Relaxed structures: Zn2SSe

The S and Se atoms of Zn2SSe were arranged in different patterns on the sites that they share. All patterns used one cell of 16 atoms with 8 of these sites, and the atoms and the lattice relaxed.

Zn2SSe (R3m), relaxed in optB88-vdW (SIESTA):
{"group": "R3m", "cell": {"a": 3.928, "c": 19.343}, "sites": [["S", "3a", 0, 0, 0.1256], ["Se", "3a", 0, 0, 0.624], ["Zn", "3a", 0, 0, 0.0046], ["Zn", "3a", 0, 0, 0.4958]]}

Zn2SSe (P-4m2), relaxed in optB88-vdW (SIESTA):
{"group": "P-4m2", "cell": {"a": 3.929, "c": 5.584}, "sites": [["S", "1c", 0.5, 0.5, 0.5], ["Se", "1a", 0, 0, 0], ["Zn", "2g", 0, 0.5, 0.2641]]}

Zn2SSe (Ima2), relaxed in PBE (VASP):
{"group": "Ima2", "cell": {"a": 7.905, "b": 7.908, "c": 11.182}, "sites": [["S", "4a", 0, 0, 0.1257], ["S", "4b", 0.25, 0.249, 0.3754], ["Se", "4a", 0, 0, 0.6248], ["Se", "4b", 0.25, 0.7491, 0.8754], ["Zn", "4b", 0.25, 0.006, 0.2467], ["Zn", "4b", 0.25, 0.007, 0.7543], ["Zn", "8c", 0.0065, 0.2425, 0.0003]]}

Zn2SSe (Ima2), relaxed in optB88-vdW (SIESTA):
{"group": "Ima2", "cell": {"a": 7.865, "b": 7.878, "c": 11.124}, "sites": [["S", "4a", 0, 0, 0.3742], ["S", "4b", 0.25, 0.2482, 0.1246], ["Se", "4a", 0, 0, 0.8755], ["Se", "4b", 0.25, 0.7483, 0.6246], ["Zn", "4b", 0.25, 0.0067, 0.254], ["Zn", "4b", 0.25, 0.0077, 0.7449], ["Zn", "8c", 0.0071, 0.2414, 0.4997]]}

Zn2SSe (F-43m), relaxed in PBE (VASP):
{"group": "F-43m", "cell": {"a": 11.183}, "sites": [["S", "16e", 0.1247, 0.1247, 0.1247], ["Se", "16e", 0.1257, 0.1257, 0.6257], ["Zn", "4a", 0, 0, 0], ["Zn", "4b", 0, 0, 0.5], ["Zn", "24g", 0.0075, 0.25, 0.25]]}

Zn2SSe (F-43m), relaxed in optB88-vdW (SIESTA):
{"group": "F-43m", "cell": {"a": 11.13}, "sites": [["S", "16e", 0.1244, 0.1244, 0.3756], ["Se", "16e", 0.1261, 0.1261, 0.8739], ["Zn", "4a", 0, 0, 0], ["Zn", "4b", 0, 0, 0.5], ["Zn", "24g", 0.0087, 0.25, 0.25]]}
